Relaxed structures: Sn3N4

In Sn3N4, one Sn atom in 12 (4-fold site) was replaced by Ga, In or Sb. All runs used one cell of 28 atoms, in which the atoms and the lattice relaxed.

Sn3N4 (started in I41/amd), relaxed in LDA (VASP):
{"group": "Fd-3m", "origin": 2, "cell": {"a": 8.983}, "sites": [["N", "32e", 0.0089, 0.0089, 0.7411], ["Sn", "8a", 0.125, 0.125, 0.125], ["Sn", "16d", 0, 0, 0.5]]}

Ga substituting for Sn (4-fold site) in Sn3N4 (I41/amd), 1 in 12, spin-polarized, relaxed in r2SCAN (VASP):
{"group": "P-4m2", "cell": {"a": 6.356, "c": 9.033}, "sites": [["Ga", "1d", 0, 0, 0.5], ["N", "4j", 0, 0.2337, 0.1147], ["N", "4j", 0, 0.2599, 0.6294], ["N", "4k", 0.2324, 0.5, 0.8649], ["N", "4k", 0.269, 0.5, 0.3832], ["Sn", "1b", 0.5, 0.5, 0], ["Sn", "2g", 0, 0.5, 0.2501], ["Sn", "4j", 0, 0.2487, 0.8722], ["Sn", "4k", 0.2464, 0.5, 0.6235]]}

Ga substituting for Sn (4-fold site) in Sn3N4 (I41/amd), 1 in 12, spin-polarized, relaxed in LDA (VASP) (doubtful):
{"group": "P-4m2", "cell": {"a": 6.316, "c": 8.949}, "sites": [["Ga", "1d", 0, 0, 0.5], ["N", "4j", 0, 0.2339, 0.1146], ["N", "4j", 0, 0.2592, 0.6289], ["N", "4k", 0.2323, 0.5, 0.8651], ["N", "4k", 0.2693, 0.5, 0.3827], ["Sn", "1b", 0.5, 0.5, 0], ["Sn", "2g", 0, 0.5, 0.2503], ["Sn", "4j", 0, 0.2484, 0.8717], ["Sn", "4k", 0.246, 0.5, 0.6231]]}

In substituting for Sn (4-fold site) in Sn3N4 (I41/amd), 1 in 12, spin-polarized, relaxed in r2SCAN (VASP):
{"group": "P-4m2", "cell": {"a": 6.407, "c": 9.085}, "sites": [["In", "1d", 0, 0, 0.5], ["N", "4j", 0, 0.2322, 0.1159], ["N", "4j", 0, 0.2732, 0.6384], ["N", "4k", 0.2337, 0.5, 0.8679], ["N", "4k", 0.2679, 0.5, 0.3842], ["Sn", "1b", 0.5, 0.5, 0], ["Sn", "2g", 0, 0.5, 0.2499], ["Sn", "4j", 0, 0.2513, 0.8754], ["Sn", "4k", 0.2487, 0.5, 0.6267]]}

In substituting for Sn (4-fold site) in Sn3N4 (I41/amd), 1 in 12, spin-polarized, relaxed in LDA (VASP):
{"group": "P-4m2", "cell": {"a": 6.361, "c": 9.016}, "sites": [["In", "1d", 0, 0, 0.5], ["N", "4j", 0, 0.2324, 0.1158], ["N", "4j", 0, 0.2725, 0.6379], ["N", "4k", 0.2337, 0.5, 0.8678], ["N", "4k", 0.268, 0.5, 0.3841], ["Sn", "1b", 0.5, 0.5, 0], ["Sn", "2g", 0, 0.5, 0.25], ["Sn", "4j", 0, 0.251, 0.8751], ["Sn", "4k", 0.2486, 0.5, 0.6264]]}

Sb substituting for Sn (4-fold site) in Sn3N4 (I41/amd), 1 in 12, relaxed in r2SCAN (VASP):
{"group": "P-4m2", "cell": {"a": 6.424, "c": 9.076}, "sites": [["N", "4j", 0, 0.2311, 0.1166], ["N", "4j", 0, 0.2699, 0.6342], ["N", "4k", 0.2314, 0.5, 0.8659], ["N", "4k", 0.2679, 0.5, 0.3846], ["Sb", "1d", 0, 0, 0.5], ["Sn", "1b", 0.5, 0.5, 0], ["Sn", "2g", 0, 0.5, 0.2501], ["Sn", "4j", 0, 0.2508, 0.8763], ["Sn", "4k", 0.2517, 0.5, 0.6259]]}

Sb substituting for Sn (4-fold site) in Sn3N4 (I41/amd), 1 in 12, relaxed in LDA (VASP):
{"group": "P-4m2", "cell": {"a": 6.38, "c": 9.013}, "sites": [["N", "4j", 0, 0.2312, 0.1167], ["N", "4j", 0, 0.2703, 0.6345], ["N", "4k", 0.2316, 0.5, 0.866], ["N", "4k", 0.2677, 0.5, 0.3846], ["Sb", "1d", 0, 0, 0.5], ["Sn", "1b", 0.5, 0.5, 0], ["Sn", "2g", 0, 0.5, 0.25], ["Sn", "4j", 0, 0.2509, 0.8764], ["Sn", "4k", 0.2517, 0.5, 0.626]]}
